Crystal record: ZnSiAsBi (R3m)

The starting structure is that of BAs (F-43m), with B replaced by equal parts of Zn and Si and half of the As replaced by Bi in one ordered arrangement.

The geometry is from PBEsol (VASP, 450 eV cutoff) under symmetry constraints. Values from the machine-learned potential PET-OMAD-S follow a separate relaxation.

Computing times, on virtual CPUs of a shared server
Method | k-points | One run
PBEsol (VASP) | 11×11×11 | 89 s on 1 CPU
PET-OMAD-S | n/a | under 1 s on 1 CPU
One run is the wall time to compute the 4-atom cell from scratch, at fixed geometry with those k-points, plus any analysis of its bands, orbitals and charges, which differs between methods.

The density of states is a broadened average over interpolated bands, and can be 20% or more from the value at the Fermi level itself.

data_ZnSiAsBi
_symmetry_space_group_name_H-M 'R3m'
_symmetry_Int_Tables_number 160
_cell_length_a 4.163
_cell_length_b 4.163
_cell_length_c 20.484
_cell_angle_alpha 90
_cell_angle_beta 90
_cell_angle_gamma 120
loop_
_atom_site_label
_atom_site_fract_x
_atom_site_fract_y
_atom_site_fract_z
Si1 0 0 0.3911
Zn1 0 0 0.8559
As1 0 0 0.5055
Bi1 0 0 0.9975

Formation energy (eV/atom): PBEsol gives 0.054, PET-OMAD-S gives 0.057
Volume per atom (Å³): PBEsol gives 25.62, PET-OMAD-S gives 25.59
Bulk modulus (GPa): PET-OMAD-S gives 49
Density of states at E_F (states/eV per atom): PBEsol gives 0.06

It has no band gap in PBEsol.

At 0 K, PET-OMAD-S finds no imaginary vibration in a supercell of 16 atoms. In PBEsol it is unstable against its elements.